Orthorhombic Sc3Ru3FeCo2Ga3 from first principles

Sc3Ru3FeCo2Ga3 was modelled from ScRuCoGa (F-43m) by replacing 33.3% of the Co by Fe in an ordered pattern.

Method
We optimised the atoms and lattice with plane-wave PBEsol in our DFT code, keeping the symmetry. For comparison we relaxed it with the hybrid HSE06 (our DFT code) and the machine-learned potential SevenNet-l3i5.

Computing times, on virtual CPUs of a shared AMD EPYC server
Method | k-points | One run
PBEsol (our DFT code) | 7×7×7 | 2.6 min on 2 CPUs
MS0 (VASP) | 7×7×7 | not given
r2SCAN (our DFT code) | 7×7×7 | 3 min on 2 CPUs
HSE06 (our DFT code) | 7×7×7 | 3.4 min on 16 CPUs
SevenNet-l3i5 | n/a | under 1 s on 1 CPU
PBEsol+DMFT (w2dynamics) | 8×8×8 | not given
One run is the wall time to compute the 12-atom cell from scratch, at fixed geometry with those k-points, plus any analysis of its bands, orbitals and charges, which differs between methods. DMFT's k-points and times are for primitive cells, which can have fewer atoms, and one run covers its bands and all the iterations of its loop.

HSE06 tends to make a metal's bands too wide and its moments too large, so a GGA is often nearer to measurement. Bulk Sc3Ru3FeCo2Ga3 was computed with parallel spins. At its relaxed geometry under PBEsol, the lower of two antiparallel starts ends about 15 meV per magnetic atom higher, and no other order was tried.

Properties
Method | Formation energy (eV/atom) | Spin moment per atom (μB) | Volume per atom (Å³) | Bulk modulus (GPa)
PBEsol | −0.390 | 0.22 | 13.87 | 165
HSE06 | n/a | 0.31 | n/a | n/a
SevenNet-l3i5 | −0.422 | n/a | 14.43 | n/a

It has no band gap in PBEsol. It has none in HSE06 either. Dynamical mean-field theory (PBEsol+DMFT in w2dynamics; U = 7.3 eV and J = 0.88 eV on Co d; U = 6.6 eV and J = 0.82 eV on Fe d; U = 4.7 eV and J = 0.62 eV on Ru d) describes the paramagnet at 600 K. Such results depend on U and J. The paramagnet is a metal whose quasiparticles are damped, so its mass enhancement is rough. It has a mass enhancement of 2.8 and unscreened d moments of up to 2.0 μB.

Stability
At 0 K, PBEsol finds no imaginary vibration at the zone centre, though SevenNet-l3i5 finds it unstable, with imaginary vibration at the zone centre (down to 103i cm⁻¹). Its PBEsol energy of mixing from ScRuCoGa and ScRuFeGa in the F-43m structure is −6 meV/atom.

Structure
data_Sc3Ru3FeCo2Ga3
_symmetry_space_group_name_H-M 'Imm2'
_symmetry_Int_Tables_number 44
_cell_length_a 4.271
_cell_length_b 12.839
_cell_length_c 6.069
_cell_angle_alpha 90
_cell_angle_beta 90
_cell_angle_gamma 90
loop_
_atom_site_label
_atom_site_fract_x
_atom_site_fract_y
_atom_site_fract_z
Sc1 0 0 0.9873
Sc2 0 0.3277 0.0063
Fe1 0.5 0 0.2541
Co1 0 0.1667 0.7494
Ga1 0 0 0.5043
Ga2 0 0.332 0.4976
Ru1 0 0.5 0.2454
Ru2 0 0.1618 0.2512